Relaxed structures: LaS

In LaS, a fraction x of the La atoms was replaced by Y. Every composition used one cell of 8 atoms with 4 of these sites, and the atoms and the lattice relaxed.

LaS (Fm-3m), relaxed in SCAN (VASP):
{"group": "Fm-3m", "cell": {"a": 5.874}, "sites": [["La", "4a", 0, 0, 0], ["S", "4b", 0, 0, 0.5]]}

LaYS2 (P4/mmm), relaxed in PBEsol (VASP):
{"group": "P4/mmm", "cell": {"a": 3.994, "c": 5.644}, "sites": [["La", "1d", 0.5, 0.5, 0.5], ["S", "1b", 0, 0, 0.5], ["S", "1c", 0.5, 0.5, 0], ["Y", "1a", 0, 0, 0]]}

LaYS2 (P4/mmm), relaxed in PBE (Quantum ESPRESSO):
{"group": "P4/mmm", "cell": {"a": 4.047, "c": 5.719}, "sites": [["La", "1d", 0.5, 0.5, 0.5], ["S", "1b", 0, 0, 0.5], ["S", "1c", 0.5, 0.5, 0], ["Y", "1a", 0, 0, 0]]}

LaYS2 (P4/mmm), relaxed in SCAN (VASP):
{"group": "P4/mmm", "cell": {"a": 4.039, "c": 5.708}, "sites": [["La", "1d", 0.5, 0.5, 0.5], ["S", "1b", 0, 0, 0.5], ["S", "1c", 0.5, 0.5, 0], ["Y", "1a", 0, 0, 0]]}

YS (Fm-3m), relaxed in SCAN (VASP):
{"group": "Fm-3m", "cell": {"a": 5.521}, "sites": [["S", "4b", 0, 0, 0.5], ["Y", "4a", 0, 0, 0]]}
